Relaxed structures: BaSnO3

In BaSnO3, every Ba atom was replaced by Mg, Ca, Sr or Pb. Each began in the structure of BaSnO3, and the atoms and the lattice relaxed within its symmetry.

BaSnO3 (Pm-3m), relaxed in LAK (VASP):
{"group": "Pm-3m", "cell": {"a": 4.158}, "sites": [["Ba", "1a", 0, 0, 0], ["O", "3c", 0, 0.5, 0.5], ["Sn", "1b", 0.5, 0.5, 0.5]]}

SrSnO3 (Pm-3m), held on the lattice of BaSnO3, relaxed in PBE (Quantum ESPRESSO):
{"group": "Pm-3m", "cell": {"a": 4.181}, "sites": [["O", "3c", 0, 0.5, 0.5], ["Sn", "1b", 0.5, 0.5, 0.5], ["Sr", "1a", 0, 0, 0]]}
